Relaxed structures: GaAlB2N4

In GaAlB2N4, every N atom was replaced by P, As or Sb. Each began in the structure of GaAlB2N4, and the atoms and the lattice relaxed within its symmetry.

GaAlB2N4 (Pmm2), unstable to distortion according to a learned potential, relaxed in rVV10:
{"group": "Pmm2", "cell": {"a": 2.797, "b": 6.368, "c": 5.059}, "sites": [["Al", "1a", 0, 0, 0.0156], ["B", "1c", 0.5, 0, 0.5071], ["B", "1d", 0.5, 0.5, 0.1469], ["Ga", "1b", 0, 0.5, 0.6421], ["N", "1a", 0, 0, 0.6517], ["N", "1b", 0, 0.5, 0.2784], ["N", "1c", 0.5, 0, 0.2251], ["N", "1d", 0.5, 0.5, 0.8665]]}
